Fe3TiSi2 (P-3m1)

This crystal was derived from FeSi (Pm-3m) by replacing 33.3% of the Si by Ti in an ordered pattern.

Structure relaxed by r2SCAN in the program VASP. Also run on that structure: the hybrid HSE06 (VASP). Relaxed separately: PBEsol (VASP).

Computing times, on virtual CPUs of a shared Intel Xeon server
Method | k-points | One run
r2SCAN (VASP) | 12×12×8 | 3.2 min on 1 CPU
PBEsol (VASP) | 12×12×8 | 1.7 min on 1 CPU
rSCAN (VASP) | 12×12×8 | 3.7 min on 1 CPU
SCAN+rVV10 (VASP) | 12×12×8 | 2.3 min on 2 CPUs
HSE06 (VASP) | 7×7×5 | 12 min on 16 CPUs
RPA@r2SCAN (VASP) | n/a | 34 min on 8 CPUs
One run is the wall time to compute the 6-atom cell from scratch, at fixed geometry with those k-points, plus any analysis of its bands, orbitals and charges, which differs between methods. The RPA's time for a cell covers about twenty starts of its program, on the primitive cell and several k-meshes, which count as one run.

The properties listed below are for a state with no moment on Fe. The thermal expansion is from quasi-harmonic theory to first order, for the perfect crystal. Against 74 measured crystals, r2SCAN's mean coefficient was typically 10% off, and one time in ten 30% or more. PBEsol's was no worse, at 9% and 21%. The phonons were computed in supercells, with k-meshes of their own. The learned potential's expansion is only a rough guide: typically 10% off PBEsol's, and at times a third or more.

The crystal is trigonal (P-3m1). Its primitive cell in fractional coordinates:
a, b, c = 3.941, 3.941, 4.863 Å; α, β, γ = 90°, 90°, 60°
Ti 0.3333 0.3333 0.8333
Si 0.6667 0.6667 0.1624
Si 0 0 0.5043
Fe 0 0 0.0105
Fe 0.3333 0.3333 0.3333
Fe 0.6667 0.6667 0.6562

Method | Band gap (eV) | Formation energy (eV/atom) | Volume per atom (Å³) | Mean linear thermal expansion coefficient at 300 K (10⁻⁶/K)
r2SCAN | 0.63 | −0.456 | 10.90 | 6.94
HSE06 | 1.54 | n/a | n/a | n/a
PBEsol | 0.32 | −0.763 | 10.83 | 7.35

In r2SCAN the gap is indirect; the valence edge is mainly Fe d, Ti d and Fe p; the conduction edge is mainly Fe d.

At 0 K, r2SCAN finds no imaginary vibration at the zone centre. Its r2SCAN energy of mixing from FeSi and FeTi in the Pm-3m structure is −191 meV/atom. The RPA's numerical error is about 5 meV per atom in a crystal with a clear gap and 15 in one without, or at times three times that, so it doesn't resolve smaller differences. Its formation energies count from magnetic elements whose own energies can be 0.1 to 0.2 eV per atom off. In RPA@r2SCAN (VASP), at the r2SCAN geometry, this crystal's formation energy from the elements is −0.511 eV/atom, and its energy of mixing from FeSi and FeTi in the Pm-3m structure is −208.9 meV/atom.